Relaxed structures from a DFT study of As on Zn's site in ZnO (P63mc)

They can include metastable forms and reference structures, such as a clean host or a free molecule. Learned potentials proposed many of the starting structures, and made any amorphous part.

A periodic cell (AsO36Zn35, charge +1), relaxed in r2SCAN:
72
Lattice="9.7064 0 0 4.8532 8.406 0 0 0 10.4233" pbc="T T T"
Zn 4.854 4.664 0.001
Zn 9.706 7.466 0.043
As 9.718 1.854 0.065
O 3.227 1.845 1.934
O 6.499 1.843 1.938
O 8.122 4.648 1.935
O 11.312 4.654 1.932
O 6.49 7.478 1.931
O 12.944 7.477 1.931
O 4.866 4.658 1.968
O 9.718 7.464 1.996
Zn 4.862 0.937 2.598
Zn 3.233 3.722 2.588
Zn 6.497 3.718 2.591
Zn 4.864 6.542 2.577
Zn 8.092 6.518 2.6
Zn 11.342 6.52 2.603
Zn 1.677 0.887 2.704
Zn 8.045 0.885 2.706
O 9.715 1.839 2.712
Zn 9.723 3.761 2.706
O 4.854 0.929 4.567
O 3.243 3.726 4.563
O 6.474 3.726 4.566
O 4.858 6.527 4.554
O 8.091 6.519 4.568
O 11.333 6.52 4.571
O 1.711 0.871 4.688
O 7.997 0.87 4.69
O 9.713 3.813 4.689
Zn 9.706 1.843 4.987
Zn 3.276 1.879 5.235
Zn 6.433 1.881 5.239
Zn 4.859 4.663 5.182
Zn 8.061 4.676 5.233
Zn 11.363 4.676 5.235
Zn 6.477 7.417 5.23
Zn 12.947 7.417 5.233
Zn 9.711 7.461 5.177
O 9.714 1.847 7.037
O 3.265 1.861 7.223
O 6.463 1.861 7.229
O 4.862 4.655 7.166
O 8.08 4.659 7.221
O 11.354 4.66 7.222
O 6.485 7.426 7.219
O 12.953 7.427 7.223
O 9.717 7.458 7.166
Zn 1.605 0.92 7.602
Zn 8.119 0.92 7.616
Zn 9.717 3.691 7.611
Zn 4.862 0.897 7.814
Zn 3.265 3.725 7.812
Zn 6.459 3.728 7.814
Zn 4.866 6.501 7.813
Zn 8.122 6.525 7.808
Zn 11.313 6.527 7.804
O 1.44 1.03 9.675
O 8.28 1.033 9.682
O 9.714 3.506 9.68
O 4.86 0.917 9.801
O 3.229 3.727 9.79
O 6.479 3.724 9.793
O 4.854 6.539 9.792
O 8.101 6.529 9.794
O 11.312 6.535 9.792
Zn 3.255 1.876 10.405
Zn 6.463 1.867 10.41
Zn 8.08 4.664 10.409
Zn 11.343 4.673 10.409
Zn 6.473 7.446 10.403
Zn 12.94 7.449 10.402

A periodic cell (AsO70Zn69, charge +1), relaxed in r2SCAN:
140
Lattice="9.7064 5.604 -5.2116 3.2355 11.208 5.2116 11.3242 -2.802 5.2116" pbc="T T T"
O 8.089 4.701 -3.283
O 11.328 4.706 -3.275
Zn 6.48 3.739 -2.629
Zn 9.711 3.767 -2.626
Zn 8.043 6.504 -2.489
Zn 11.368 6.513 -2.492
O 9.704 7.462 -2.477
O 6.455 3.717 -0.657
O 9.707 3.742 -0.655
O 12.967 3.723 -0.673
O 16.223 3.734 -0.669
O 14.594 6.536 -0.658
O 11.342 12.166 -0.66
O 12.954 9.344 -0.648
O 7.999 6.479 -0.515
O 11.425 6.487 -0.516
O 9.719 9.442 -0.514
Zn 9.71 7.465 -0.167
Zn 9.696 1.871 -0.051
Zn 12.961 1.863 -0.056
Zn 3.244 1.884 -0.015
Zn 6.45 1.859 -0.023
Zn 8.077 4.624 0.026
Zn 11.344 4.625 0.011
Zn 4.857 4.668 -0.021
Zn 14.574 4.666 -0.044
Zn 17.785 4.685 -0.021
Zn 6.432 7.477 0.026
Zn 12.995 7.487 0.023
Zn 16.2 7.469 -0.027
Zn 8.068 10.304 0.013
Zn 11.366 10.308 0.024
Zn 14.573 10.279 -0.02
Zn 12.951 13.093 -0.029
O 4.858 -0.932 1.943
O 3.206 1.852 1.938
O 9.698 1.862 1.94
O 12.959 1.866 1.938
O 16.188 1.868 1.943
O 1.591 4.647 1.938
O 17.827 4.648 1.934
O 14.58 4.657 1.937
O 19.452 7.448 1.939
O 9.708 7.469 1.888
O 17.807 10.268 1.935
O 9.708 13.091 1.935
O 12.94 13.111 1.949
O 16.183 13.082 1.934
O 6.455 1.863 1.95
O 8.083 4.641 1.998
O 11.332 4.64 1.984
O 4.832 4.655 1.953
O 16.211 7.449 1.951
O 6.447 7.476 1.999
O 12.972 7.472 1.995
O 8.07 10.291 1.986
O 11.344 10.294 1.995
O 14.569 10.277 1.964
Zn 11.329 0.933 2.428
Zn 8.106 6.542 2.536
Zn 11.31 6.54 2.527
Zn 9.705 9.321 2.528
Zn 4.841 0.93 2.581
Zn 8.073 0.937 2.557
Zn 14.577 0.939 2.569
Zn 3.219 3.723 2.593
Zn 6.452 3.728 2.593
Zn 9.709 3.728 2.589
Zn 12.964 3.737 2.574
Zn 16.191 3.731 2.584
Zn 4.841 6.522 2.592
Zn 14.584 6.52 2.58
Zn 17.829 6.521 2.589
Zn 6.47 9.342 2.589
Zn 12.948 9.338 2.594
Zn 16.191 9.327 2.556
Zn 19.419 9.332 2.565
Zn 17.8 12.14 2.55
Zn 8.103 12.155 2.575
Zn 11.324 12.165 2.582
Zn 14.557 12.156 2.554
Zn 16.18 14.945 2.563
Zn 21.038 6.575 2.723
O 9.888 -1.764 4.467
O 12.762 -1.76 4.476
O 11.331 0.723 4.473
O 8.123 0.917 4.539
O 14.541 0.921 4.548
O 8.092 6.537 4.534
O 11.318 6.524 4.527
O 9.693 9.338 4.527
O 16.195 9.327 4.543
O 3.237 9.375 4.54
O 19.419 9.358 4.54
O 17.813 12.146 4.533
O 14.561 12.158 4.542
O 21.053 12.176 4.54
O 6.48 3.729 4.569
O 9.729 3.694 4.568
O 12.925 3.694 4.554
O 16.158 3.725 4.555
O 4.854 6.545 4.569
O 14.562 6.514 4.561
O 17.806 6.529 4.56
O 12.932 9.332 4.576
O 6.449 9.377 4.569
O 8.044 12.144 4.555
O 11.306 12.151 4.561
Zn 12.933 7.447 5.15
Zn 14.568 10.275 5.097
Zn 9.694 1.863 5.199
Zn 12.962 1.866 5.197
Zn 8.102 4.674 5.167
Zn 11.328 4.677 5.178
Zn 14.547 4.652 5.188
Zn 6.484 7.478 5.166
Zn 9.712 7.472 5.156
Zn 16.18 7.455 5.163
Zn 4.844 10.263 5.196
Zn 8.099 10.271 5.178
Zn 11.3 10.274 5.151
Zn 17.805 10.283 5.155
Zn 21.037 10.282 5.167
Zn 19.415 13.074 5.178
Zn 22.653 13.061 5.185
As 11.322 -0.936 5.267
O 9.712 7.473 7.14
O 12.943 7.457 7.146
O 11.317 10.278 7.146
O 14.564 10.275 7.082
O 17.804 10.284 7.15
O 11.329 4.667 7.154
O 14.55 4.653 7.162
O 16.17 7.464 7.155
Zn 12.946 9.337 7.629
Zn 16.18 9.342 7.64
Zn 12.935 3.723 7.791
Zn 11.317 6.533 7.771
Zn 14.557 6.517 7.77
Zn 9.704 9.333 7.773

A periodic cell (AsO36Zn35, charge +3), relaxed in HSE06:
72
Lattice="9.7064 0 0 4.8532 8.406 0 0 0 10.4233" pbc="T T T"
Zn 3.343 1.935 0.033
Zn 6.388 1.934 0.03
As 9.711 1.875 0.017
Zn 7.999 4.724 0.029
Zn 11.438 4.728 0.033
Zn 6.476 7.365 0.028
Zn 12.957 7.363 0.029
Zn 9.717 7.476 0.027
O 9.713 1.867 1.721
O 3.234 1.873 1.964
O 6.479 1.873 1.963
O 4.856 4.669 1.955
O 8.09 4.663 1.962
O 11.33 4.663 1.964
O 6.468 7.473 1.961
O 9.71 7.472 1.985
O 12.952 7.473 1.963
Zn 4.856 0.926 2.628
Zn 3.254 3.744 2.635
Zn 6.457 3.745 2.632
Zn 4.857 6.518 2.632
Zn 8.098 6.54 2.627
Zn 11.321 6.54 2.628
Zn 1.738 0.864 2.657
Zn 7.971 0.863 2.66
Zn 9.708 3.868 2.654
O 1.619 0.937 4.58
O 4.859 0.94 4.587
O 8.098 0.937 4.582
O 3.238 3.736 4.592
O 6.48 3.736 4.59
O 9.711 3.732 4.578
O 4.86 6.543 4.59
O 8.092 6.538 4.587
O 11.333 6.538 4.587
Zn 3.257 1.879 5.214
Zn 6.461 1.881 5.215
Zn 9.713 1.869 5.179
Zn 4.86 4.672 5.207
Zn 8.079 4.681 5.213
Zn 11.346 4.681 5.213
Zn 6.477 7.455 5.214
Zn 9.713 7.474 5.205
Zn 12.949 7.454 5.215
O 3.234 1.863 7.212
O 6.479 1.864 7.212
O 9.71 1.866 7.191
O 4.856 4.668 7.185
O 8.096 4.667 7.21
O 11.323 4.667 7.211
O 6.475 7.474 7.211
O 9.71 7.471 7.184
O 12.946 7.474 7.212
Zn 1.626 0.928 7.663
Zn 8.086 0.928 7.662
Zn 9.709 3.74 7.66
Zn 4.856 0.917 7.791
Zn 3.249 3.741 7.786
Zn 6.462 3.741 7.787
Zn 4.857 6.521 7.787
Zn 8.105 6.543 7.789
Zn 11.314 6.543 7.791
O 4.863 0.93 9.79
O 3.237 3.735 9.777
O 6.486 3.736 9.777
O 4.863 6.549 9.778
O 8.104 6.544 9.789
O 11.326 6.545 9.789
O 1.398 1.063 9.882
O 8.319 1.061 9.881
O 9.713 3.484 9.878
Zn 4.863 4.674 10.411

A periodic cell (AsO36Zn35, charge +2, net moment 1 μB), relaxed in HSE06:
72
Lattice="9.7064 0 0 4.8532 8.406 0 0 0 10.4233" pbc="T T T"
Zn 3.312 1.916 0.023
Zn 6.406 1.908 0.018
Zn 8.033 4.708 0.018
Zn 11.405 4.71 0.022
Zn 6.478 7.4 0.018
Zn 12.946 7.392 0.017
Zn 9.714 7.474 0.015
O 9.718 1.87 1.792
O 3.238 1.872 1.971
O 6.48 1.871 1.968
O 4.86 4.671 1.96
O 8.095 4.665 1.967
O 11.331 4.665 1.97
O 6.473 7.475 1.967
O 9.711 7.471 1.98
O 12.952 7.474 1.967
Zn 1.697 0.891 2.643
Zn 4.858 0.927 2.623
Zn 8.018 0.89 2.643
Zn 3.254 3.743 2.627
Zn 6.465 3.742 2.624
Zn 9.712 3.821 2.643
Zn 4.859 6.525 2.624
Zn 8.097 6.539 2.624
Zn 11.324 6.54 2.622
O 1.619 0.939 4.581
O 4.86 0.938 4.587
O 8.1 0.938 4.581
O 3.241 3.737 4.59
O 6.481 3.739 4.588
O 9.713 3.732 4.582
O 4.863 6.543 4.587
O 8.092 6.538 4.588
O 11.333 6.539 4.586
Zn 3.252 1.877 5.211
Zn 6.468 1.879 5.208
Zn 9.713 1.87 5.198
Zn 4.862 4.674 5.207
Zn 8.086 4.678 5.212
Zn 11.343 4.678 5.211
Zn 6.478 7.464 5.212
Zn 9.713 7.474 5.203
Zn 12.951 7.462 5.209
O 3.234 1.866 7.202
O 6.475 1.866 7.198
O 9.706 1.866 7.198
O 4.858 4.67 7.185
O 8.097 4.667 7.204
O 11.325 4.667 7.201
O 6.475 7.476 7.204
O 9.709 7.471 7.182
O 12.945 7.471 7.198
Zn 1.628 0.93 7.719
Zn 8.078 0.925 7.717
Zn 9.711 3.743 7.719
Zn 4.854 0.922 7.797
Zn 3.248 3.741 7.797
Zn 6.466 3.739 7.798
Zn 4.856 6.528 7.798
Zn 8.101 6.542 7.797
Zn 11.317 6.541 7.797
O 4.854 0.929 9.79
O 8.188 0.989 9.839
O 9.723 3.595 9.85
O 3.242 3.738 9.785
O 6.486 3.735 9.786
O 4.861 6.548 9.786
O 8.097 6.54 9.792
O 11.323 6.538 9.79
O 1.505 1.016 9.852
As 9.702 1.864 10.404
Zn 4.865 4.675 10.413

A periodic cell (AsO36Zn35, charge +1), relaxed in HSE06:
72
Lattice="9.7064 0 0 4.8532 8.406 0 0 0 10.4233" pbc="T T T"
As 9.615 1.804 0.009
Zn 8.068 4.671 0.008
Zn 6.469 7.453 0.006
Zn 3.265 1.956 0.057
Zn 11.41 4.65 0.055
O 9.837 1.94 1.834
O 6.502 1.888 1.939
O 12.974 7.489 1.937
O 3.271 1.906 2.009
O 4.889 4.693 1.953
O 8.133 4.676 1.965
O 11.373 4.679 2.007
O 6.502 7.506 1.964
O 9.724 7.481 1.957
Zn 4.888 0.936 2.589
Zn 8.078 0.927 2.563
Zn 6.494 3.752 2.588
Zn 4.879 6.553 2.588
Zn 8.116 6.551 2.61
Zn 11.345 6.565 2.589
Zn 1.721 0.923 2.655
Zn 3.295 3.771 2.65
Zn 9.749 3.825 2.655
O 8.118 0.952 4.513
O 4.858 0.939 4.555
O 1.628 0.95 4.6
O 9.726 3.734 4.601
O 3.265 3.754 4.613
O 6.501 3.765 4.556
O 8.104 6.546 4.585
O 11.331 6.539 4.555
O 4.893 6.553 4.556
Zn 6.477 1.889 5.14
Zn 12.96 7.469 5.142
Zn 3.267 1.884 5.221
Zn 9.708 1.867 5.22
Zn 4.891 4.695 5.213
Zn 8.104 4.684 5.224
Zn 11.352 4.689 5.222
Zn 6.492 7.477 5.224
Zn 9.729 7.485 5.204
O 6.416 1.896 7.093
O 12.937 7.41 7.095
O 9.661 1.837 7.215
O 3.211 1.872 7.203
O 11.313 4.644 7.205
O 4.872 4.682 7.189
O 8.112 4.66 7.22
O 6.478 7.494 7.221
O 9.706 7.471 7.178
Zn 7.988 0.876 7.716
Zn 4.856 0.932 7.809
Zn 1.607 0.952 7.769
Zn 3.257 3.748 7.801
Zn 6.471 3.718 7.797
Zn 9.715 3.709 7.768
Zn 4.839 6.55 7.797
Zn 8.102 6.542 7.811
Zn 11.324 6.538 7.809
O 7.539 0.623 9.539
O 4.701 0.916 9.777
O 6.496 3.721 9.784
O 3.282 3.765 9.783
O 11.234 6.414 9.777
O 8.066 6.521 9.798
O 4.852 6.577 9.784
O 1.511 1.108 9.912
O 9.797 3.542 9.912
Zn 6.36 1.838 10.378
Zn 4.899 4.704 10.399
Zn 12.858 7.399 10.375
Zn 9.711 7.474 10.397

A periodic cell (AsO36Zn35, charge +3), relaxed in DD-RSH-CAM:
72
Lattice="9.7064 0 0 4.8532 8.406 0 0 0 10.4233" pbc="T T T"
Zn 3.339 1.937 0.034
Zn 6.39 1.935 0.032
As 9.709 1.876 0.017
Zn 7.997 4.72 0.031
Zn 11.438 4.724 0.035
Zn 6.472 7.365 0.03
Zn 12.959 7.364 0.031
Zn 9.715 7.476 0.024
O 9.714 1.867 1.707
O 3.235 1.872 1.965
O 6.479 1.872 1.965
O 4.857 4.67 1.958
O 8.091 4.665 1.964
O 11.33 4.664 1.965
O 6.469 7.473 1.963
O 9.71 7.472 1.985
O 12.952 7.473 1.965
Zn 4.857 0.926 2.627
Zn 3.255 3.745 2.634
Zn 6.458 3.745 2.632
Zn 9.709 3.869 2.649
Zn 4.857 6.519 2.632
Zn 8.099 6.541 2.626
Zn 11.321 6.541 2.626
Zn 1.74 0.864 2.653
Zn 7.971 0.864 2.655
O 1.619 0.937 4.578
O 4.859 0.939 4.587
O 8.098 0.937 4.579
O 3.239 3.736 4.593
O 6.479 3.736 4.591
O 9.711 3.731 4.575
O 4.859 6.542 4.591
O 8.093 6.538 4.587
O 11.333 6.538 4.587
Zn 3.257 1.879 5.212
Zn 6.461 1.88 5.212
Zn 9.712 1.869 5.175
Zn 4.859 4.671 5.208
Zn 8.079 4.68 5.21
Zn 11.345 4.68 5.211
Zn 6.477 7.454 5.211
Zn 9.713 7.474 5.207
Zn 12.949 7.454 5.212
O 3.233 1.863 7.211
O 6.48 1.864 7.211
O 9.71 1.866 7.184
O 4.857 4.668 7.188
O 8.098 4.667 7.21
O 11.322 4.666 7.21
O 6.475 7.477 7.211
O 9.71 7.471 7.189
O 12.946 7.476 7.211
Zn 1.623 0.931 7.658
Zn 8.09 0.931 7.656
Zn 9.71 3.737 7.655
Zn 4.857 0.92 7.792
Zn 3.249 3.741 7.787
Zn 6.464 3.741 7.788
Zn 4.857 6.523 7.789
Zn 8.104 6.543 7.791
Zn 11.317 6.543 7.792
O 4.862 0.933 9.794
O 3.238 3.735 9.781
O 6.484 3.736 9.781
O 4.862 6.547 9.782
O 8.101 6.542 9.794
O 11.329 6.543 9.794
O 1.385 1.07 9.888
O 8.33 1.067 9.887
O 9.714 3.47 9.883
Zn 4.862 4.674 10.412

A periodic cell (AsO36Zn35, charge +1), relaxed in DD-RSH-CAM:
72
Lattice="9.7064 0 0 4.8532 8.406 0 0 0 10.4233" pbc="T T T"
As 9.642 1.825 0.035
Zn 8.059 4.675 0.011
Zn 6.463 7.443 0.01
Zn 3.255 1.956 0.059
Zn 11.408 4.64 0.058
O 9.855 1.952 1.829
O 6.508 1.889 1.938
O 12.978 7.494 1.937
O 3.28 1.91 2.013
O 4.896 4.695 1.953
O 8.136 4.679 1.965
O 11.383 4.686 2.012
O 6.504 7.507 1.965
O 9.727 7.483 1.959
Zn 4.894 0.938 2.589
Zn 8.074 0.925 2.566
Zn 6.498 3.752 2.587
Zn 4.881 6.554 2.586
Zn 8.12 6.555 2.61
Zn 11.348 6.569 2.588
Zn 1.732 0.926 2.651
Zn 3.3 3.773 2.65
Zn 9.757 3.836 2.651
O 8.116 0.95 4.516
O 1.627 0.949 4.598
O 4.857 0.934 4.556
O 9.725 3.736 4.598
O 3.265 3.753 4.614
O 6.499 3.762 4.555
O 8.1 6.544 4.587
O 11.327 6.541 4.556
O 4.89 6.551 4.555
Zn 6.473 1.887 5.144
Zn 12.959 7.465 5.144
Zn 3.268 1.883 5.22
Zn 9.706 1.867 5.215
Zn 4.89 4.692 5.212
Zn 8.101 4.682 5.222
Zn 11.353 4.69 5.221
Zn 6.488 7.476 5.222
Zn 9.725 7.483 5.208
O 6.416 1.9 7.093
O 12.942 7.408 7.094
O 9.66 1.839 7.209
O 3.214 1.872 7.202
O 11.317 4.648 7.202
O 4.874 4.682 7.188
O 8.115 4.662 7.22
O 6.479 7.497 7.22
O 9.709 7.472 7.182
Zn 7.984 0.874 7.71
Zn 4.86 0.932 7.814
Zn 1.605 0.956 7.757
Zn 3.258 3.749 7.799
Zn 6.474 3.721 7.794
Zn 9.719 3.711 7.757
Zn 4.842 6.548 7.794
Zn 8.103 6.545 7.81
Zn 11.327 6.543 7.815
O 7.493 0.594 9.514
O 4.685 0.918 9.784
O 6.497 3.717 9.784
O 3.281 3.763 9.784
O 11.228 6.399 9.784
O 8.064 6.521 9.799
O 4.85 6.573 9.784
O 1.49 1.115 9.926
O 9.797 3.528 9.926
Zn 6.359 1.829 10.371
Zn 4.896 4.697 10.397
Zn 12.851 7.4 10.37
Zn 9.711 7.474 10.394

A periodic cell (AsO36Zn35, charge +2, net moment 1 μB), relaxed in DD-RSH-CAM:
72
Lattice="9.7064 0 0 4.8532 8.406 0 0 0 10.4233" pbc="T T T"
Zn 3.323 1.925 0.029
Zn 6.393 1.924 0.028
As 9.711 1.869 0.012
Zn 8.007 4.715 0.029
Zn 11.419 4.715 0.029
Zn 6.47 7.376 0.029
Zn 12.953 7.373 0.027
Zn 9.713 7.474 0.02
O 9.714 1.869 1.712
O 3.238 1.872 1.969
O 6.48 1.873 1.968
O 4.859 4.67 1.961
O 8.092 4.665 1.968
O 11.332 4.665 1.969
O 6.472 7.472 1.968
O 9.712 7.472 1.985
O 12.953 7.473 1.967
Zn 1.725 0.875 2.647
Zn 4.859 0.926 2.624
Zn 7.99 0.874 2.648
Zn 3.255 3.744 2.63
Zn 6.461 3.744 2.63
Zn 9.712 3.854 2.647
Zn 4.858 6.52 2.63
Zn 8.101 6.541 2.625
Zn 11.323 6.542 2.623
O 1.621 0.936 4.579
O 4.86 0.938 4.587
O 8.098 0.936 4.579
O 3.24 3.736 4.592
O 6.478 3.737 4.592
O 9.712 3.734 4.579
O 4.86 6.54 4.592
O 8.092 6.538 4.588
O 11.333 6.538 4.587
Zn 3.257 1.878 5.21
Zn 6.463 1.879 5.21
Zn 9.713 1.869 5.175
Zn 4.859 4.671 5.211
Zn 8.08 4.68 5.211
Zn 11.346 4.68 5.21
Zn 6.477 7.456 5.21
Zn 9.713 7.474 5.206
Zn 12.95 7.456 5.21
O 3.237 1.866 7.206
O 6.479 1.867 7.206
O 9.71 1.868 7.179
O 4.858 4.67 7.189
O 8.097 4.669 7.207
O 11.326 4.669 7.205
O 6.476 7.476 7.206
O 9.711 7.472 7.185
O 12.947 7.476 7.205
Zn 1.625 0.932 7.668
Zn 8.088 0.931 7.672
Zn 9.711 3.741 7.67
Zn 4.857 0.921 7.797
Zn 3.249 3.741 7.793
Zn 6.465 3.742 7.794
Zn 4.857 6.527 7.794
Zn 8.104 6.545 7.797
Zn 11.318 6.545 7.797
O 4.857 0.931 9.793
O 3.236 3.735 9.784
O 6.483 3.735 9.784
O 4.86 6.545 9.784
O 8.097 6.541 9.794
O 11.325 6.54 9.793
O 1.4 1.065 9.881
O 8.311 1.06 9.879
O 9.714 3.48 9.88
Zn 4.859 4.671 10.413
